Al5As2PSb2 (C2)

This crystal was derived from Ga5As3Sb2 (C2; itself made from GaAs by substitution) by replacing Ga by Al, then replacing 33.3% of the As by P in an ordered pattern.

Structure relaxed by PBE in the program VASP. Also run on that structure: G0W0@PBE (VASP) and r2SCAN (GPAW). Relaxed separately: the machine-learned potential MACE-MPA-0.

Computing times, on virtual CPUs of a shared server
Method | k-points | One run
PBE (VASP) | 5×5×4 | not given
r2SCAN (GPAW) | 5×5×4 | 17 min on 6 CPUs
HSE06@PBE (GPAW) | 3×3×2 | 3.7 min on 2 CPUs
G0W0@PBE (VASP) | 2×2×2 | not given
MACE-MPA-0 | n/a | under 1 s on 1 CPU
One run is the wall time to compute the 10-atom cell from scratch, at fixed geometry with those k-points, plus any analysis of its bands, orbitals and charges, which differs between methods.

The G0W0@PBE gap is rough, as its k-mesh is coarse. The formation energy's elemental references include orthorhombic P.

data_Al5As2PSb2
_symmetry_space_group_name_H-M 'C2'
_symmetry_Int_Tables_number 5
_cell_length_a 13.102
_cell_length_b 5.882
_cell_length_c 9.275
_cell_angle_alpha 90
_cell_angle_beta 134.76
_cell_angle_gamma 90
loop_
_atom_site_label
_atom_site_fract_x
_atom_site_fract_y
_atom_site_fract_z
Al1 0.4173 0.1928 0.2266
Al2 0.1904 0.2234 0.5842
Al3 0 0.1654 0
P1 0 0.4505 0.5
As1 0.1051 0.9505 0.3108
Sb1 0.2013 0.4504 0.1045

At 0 K, MACE-MPA-0 finds no imaginary vibration in a supercell of 40 atoms.

Property | Method and value
Band gap (eV) | PBE gives 1.25, G0W0@PBE gives 1.75, r2SCAN gives 1.56
Formation energy (eV/atom) | PBE gives −0.362, MACE-MPA-0 gives −0.358
Volume per atom (Å³) | PBE gives 25.38, MACE-MPA-0 gives 24.97
Bulk modulus (GPa) | MACE-MPA-0 gives 69
Harmonic-mean hole mass (m_e) | PBE gives 0.25

In PBE the gap is indirect; the valence edge is mainly Sb p and As p.